Computed properties of BaSrNi2Pb6 (Amm2)

BaSrNi2Pb6 was derived from BaPtSn3 (I4mm) by replacing 50% of the Ba by Sr in an ordered pattern, then replacing Sn by Pb, then replacing Pt by Ni.

How was it computed?
r2SCAN: meta-GGA DFT (our DFT code), gave the structure
HSE06: hybrid DFT (our DFT code), relaxed for itself
PBEsol: plane-wave DFT (our DFT code), relaxed for itself

Computing times, on virtual CPUs of a shared AMD EPYC server
Method | k-points | One run
r2SCAN (our DFT code) | 5×5×5 | 1.9 min on 1 CPU
PBEsol (our DFT code) | 5×5×5 | 79 s on 1 CPU
SCAN (VASP) | 5×5×5 | not given
HSE06 (our DFT code) | 5×5×5 | 2.1 min on 6 CPUs
One run is the wall time to compute the 10-atom cell from scratch, at fixed geometry with those k-points, plus any analysis of its bands, orbitals and charges, which differs between methods.

r2SCAN: This metal's shear constants change too much with the k-mesh or smearing to give. The properties listed below are for a state with no moment on Ni. HSE06 tends to make a metal's bands too wide and its moments too large, so a GGA is often nearer to measurement. The density of states is a broadened average over interpolated bands, and can be 20% or more from the value at the Fermi level itself.

Where are the atoms?
data_BaSrNi2Pb6
_symmetry_space_group_name_H-M 'Amm2'
_symmetry_Int_Tables_number 38
_cell_length_a 7.038
_cell_length_b 7.064
_cell_length_c 11.155
_cell_angle_alpha 90
_cell_angle_beta 90
_cell_angle_gamma 90
loop_
_atom_site_label
_atom_site_fract_x
_atom_site_fract_y
_atom_site_fract_z
Pb1 0.5 0 0.9297
Pb2 0 0 0.4319
Pb3 0.2478 0.248 0.2437
Sr1 0 0 0.9892
Ba1 0.5 0 0.4955
Ni1 0 0 0.6618
Ni2 0.5 0 0.1595

What does the calculation predict?
Method | Formation energy (eV/atom) | Volume per atom (Å³) | Bulk modulus (GPa) | Density of states within 0.4 eV of E_F (states/eV per atom)
r2SCAN | −0.339 | 27.73 | 52 | 0.43
HSE06 | −0.316 | 27.57 | n/a | 0.37
PBEsol | −0.285 | 26.93 | 54 | 0.44

It has no band gap in r2SCAN, and the states at the Fermi level are mainly Pb p and Ni d. It has none in HSE06 either. OFR2 in the program VASP has no result, as it failed a test of convergence.

What is known of its stability?
At 0 K, PBEsol finds no imaginary vibration at the zone centre.